Relaxed structures: GeSb2Se2Te2

In a sheet of GeSb2Se2Te2, every Sb atom was replaced by Sc or Bi. Each began in the structure of GeSb2Se2Te2, and the atoms and the in-plane lattice relaxed within its symmetry.

A sheet of GeSc2Se2Te2, relaxed in PBE (VASP):
7
Lattice="3.9937 0 0 -1.9969 3.4587 0 0 0 23.7382" pbc="T T F"
Se 0 0 6.588
Sc 0 2.306 7.849
Te 1.997 1.153 9.847
Sc 0 0 11.837
Se 0 2.306 13.114
Ge 1.997 1.153 16.324
Te 0 0 17.867

A sheet of GeBi2Se2Te2, relaxed in PBE (VASP):
7
Lattice="4.2366 0 0 -2.1183 3.669 0 0 0 24.4228" pbc="T T F"
Se 0 0 6.703
Bi 0 2.446 8.223
Te 2.118 1.223 10.39
Bi 0 0 12.525
Se 0 2.446 14.088
Ge 2.118 1.223 16.239
Te 0 0 17.675
